Triclinic Pd4SeS3 from first principles

This crystal was built from PdSe (P42/m) by replacing 75% of the Se by S in an ordered pattern.

Method
Structure relaxed by r2SCAN in the program VASP. Also run on that structure: the hybrid HSE06 (VASP). Relaxed separately: PBEsol (VASP) and the machine-learned potential PET-MAD-S 1.6.

Computing times, on virtual CPUs of a shared Intel Xeon server
Method | k-points | One run
r2SCAN (VASP) | 5×5×5 | 3.3 min on 8 CPUs
PBEsol (VASP) | 5×5×5 | 3.3 min on 4 CPUs
HSE06 (VASP) | 3×3×3 | 15 min on 16 CPUs
PET-MAD-S 1.6 | n/a | under 1 s on 1 CPU
One run is the wall time to compute the 16-atom cell from scratch, at fixed geometry with those k-points, plus any analysis of its bands, orbitals and charges, which differs between methods.

The formation energy's elemental references include the S8 molecule.

Structure
Triclinic, P-1 (No. 2), with a = 6.510 Å, b = 6.593 Å, c = 6.715 Å, α = 90.0°, β = 90.1°, γ = 90.6°
S 2i (0.304, 0.806, 0.221), 2i (0.200, 0.317, 0.722), 2i (0.693, 0.181, 0.234)
Se 2i (0.197, 0.304, 0.262)
Pd 1d (1/2, 0, 0), 1g (0, 1/2, 1/2), 2i (0.005, 0.014, 0.755), 2i (0.739, 0.458, 0.013), 2i (0.478, 0.255, 0.505)

Properties
Method | Band gap (eV) | Formation energy (eV/atom) | Volume per atom (Å³) | Bulk modulus (GPa)
r2SCAN | 0.07 | −0.456 | 18.01 | n/a
HSE06 | 0.65 | n/a | n/a | n/a
PBEsol | 0.00 | −0.405 | 17.48 | n/a
PET-MAD-S 1.6 | n/a | −0.464 | 17.95 | 122

Stability
At 0 K, PET-MAD-S 1.6 finds no imaginary vibration at the zone centre. Its r2SCAN energy of mixing from PdSe and PdS in the P42/m structure is +4 meV/atom.